Relaxed structures: SnSi7

Biaxial strain was applied to SnSi7 in the (0001) plane. Positive strain is tensile. The atoms and the rest of the lattice relaxed, so that the only stress is the imposed one.

SnSi7 (P3m1), -2% biaxial strain in the (0001) plane, relaxed in PBEsol (VASP):
{"group": "P3m1", "cell": {"a": 3.837, "c": 13.112}, "sites": [["Si", "1a", 0, 0, 0.2667], ["Si", "1a", 0, 0, 0.7879], ["Si", "1a", 0, 0, 0.9682], ["Si", "1c", "2/3", "1/3", 0.0275], ["Si", "1c", "2/3", "1/3", 0.2079], ["Si", "1c", "2/3", "1/3", 0.5499], ["Si", "1c", "2/3", "1/3", 0.7284], ["Sn", "1a", 0, 0, 0.4634]]}

SnSi7 (P3m1), -1% biaxial strain in the (0001) plane, relaxed in PBEsol (VASP):
{"group": "P3m1", "cell": {"a": 3.876, "c": 13.054}, "sites": [["Si", "1a", 0, 0, 0.2666], ["Si", "1a", 0, 0, 0.7873], ["Si", "1a", 0, 0, 0.9686], ["Si", "1c", "2/3", "1/3", 0.0271], ["Si", "1c", "2/3", "1/3", 0.2086], ["Si", "1c", "2/3", "1/3", 0.549], ["Si", "1c", "2/3", "1/3", 0.7285], ["Sn", "1a", 0, 0, 0.4644]]}

SnSi7 (P3m1), +1% biaxial strain in the (0001) plane, relaxed in PBEsol (VASP):
{"group": "P3m1", "cell": {"a": 3.955, "c": 12.957}, "sites": [["Si", "1a", 0, 0, 0.2663], ["Si", "1a", 0, 0, 0.786], ["Si", "1a", 0, 0, 0.9692], ["Si", "1c", "2/3", "1/3", 0.0265], ["Si", "1c", "2/3", "1/3", 0.2098], ["Si", "1c", "2/3", "1/3", 0.5472], ["Si", "1c", "2/3", "1/3", 0.7287], ["Sn", "1a", 0, 0, 0.4663]]}

SnSi7 (P3m1), +2% biaxial strain in the (0001) plane, relaxed in PBEsol (VASP):
{"group": "P3m1", "cell": {"a": 3.994, "c": 12.914}, "sites": [["Si", "1a", 0, 0, 0.2662], ["Si", "1a", 0, 0, 0.7855], ["Si", "1a", 0, 0, 0.9695], ["Si", "1c", "2/3", "1/3", 0.0262], ["Si", "1c", "2/3", "1/3", 0.2103], ["Si", "1c", "2/3", "1/3", 0.5464], ["Si", "1c", "2/3", "1/3", 0.7288], ["Sn", "1a", 0, 0, 0.4671]]}

SnSi7 (P3m1), +2% biaxial strain in the (0001) plane, other dimensions held, relaxed in PBEsol (VASP):
{"group": "P3m1", "cell": {"a": 3.994, "c": 12.998}, "sites": [["Si", "1a", 0, 0, 0.2665], ["Si", "1a", 0, 0, 0.7857], ["Si", "1a", 0, 0, 0.9692], ["Si", "1c", "2/3", "1/3", 0.0264], ["Si", "1c", "2/3", "1/3", 0.2101], ["Si", "1c", "2/3", "1/3", 0.5466], ["Si", "1c", "2/3", "1/3", 0.7285], ["Sn", "1a", 0, 0, 0.4671]]}
